Crystal record: YLi2B2C (I4/mmm)

This crystal was modelled from YNi2B2C (I4/mmm) by replacing Ni by Li.

How was it computed?
We optimised the atoms and lattice with plane-wave PBEsol in VASP, keeping the symmetry. For comparison we relaxed it with the machine-learned potential PET-OMat-S.

Computing times, on virtual CPUs of a shared server
Method | k-points | One run
PBEsol (VASP) | 10×10×10 | 67 s on 1 CPU
LAK (VASP) | 10×10×10 | 7.7 min on 1 CPU
PET-OMat-S | n/a | under 1 s on 1 CPU
One run is the wall time to compute the 6-atom cell from scratch, at fixed geometry with those k-points, plus any analysis of its bands, orbitals and charges, which differs between methods.

PBEsol: This metal's shear constants change too much with the k-mesh or smearing to give. The formation energy's elemental references include diamond-cubic C. The plasma energy is the unscreened one, from the bands' slopes on the Fermi surface, which was sampled on a fine grid of its own, and not on the k-mesh. It is not the plasmon's energy, which is shifted by transitions between bands. Among metals that have been measured, Drude fits to optical data mostly come within 10% of such values for simple and noble metals. They are up to about 40% lower for transition metals and their compounds, and lower still for strongly correlated ones. The mean over directions is a root mean square, and can be far from the value in any one direction: here the values in the basal plane and along c differ by a factor of up to 1.7. The product ρλ of resistivity and mean free path follows from the Fermi surface alone, which was sampled on a fine grid of its own, and not on the k-mesh. It assumes one mean free path λ for all electrons, and gives neither ρ nor λ by itself. The smaller it is, the less resistivity a thin film's or wire's surfaces add. As a guide to real films it is rough: among metals that have been measured, fits to resistivity against thickness match it for some, and are larger for most, at times tenfold. The mean over directions is a harmonic one, and can be far from the value in any one direction: here the values in the basal plane and along c differ by a factor of up to 2.6.

What does the calculation predict?
Formation energy (eV/atom): PBEsol gives −0.179, PET-OMat-S gives −0.209
Volume per atom (Å³): PBEsol gives 12.53, PET-OMat-S gives 12.85
Drude plasma energy (mean over directions), in eV: PBEsol gives 4.02
Resistivity times mean free path, ρλ (mean over directions), in 10⁻¹⁶ Ω m²: PBEsol gives 16.3

It has no band gap in PBEsol, and the states at the Fermi level are mainly Y d and B p.

What is known of its stability?
At 0 K, PBEsol finds no imaginary vibration at the zone centre.

Where are the atoms?
The crystal is tetragonal (I4/mmm). Its primitive cell in POSCAR format:
YLi2B2C
1.0
-3.5248 0 0
0 3.5248 0
1.7624 -1.7624 -6.0518
B C Li Y
2 1 2 1
Direct
0.8805 0.8805 0.7609
0.1195 0.1195 0.2391
0 0 0
0.75 0.25 0.5
0.25 0.75 0.5
0.5 0.5 0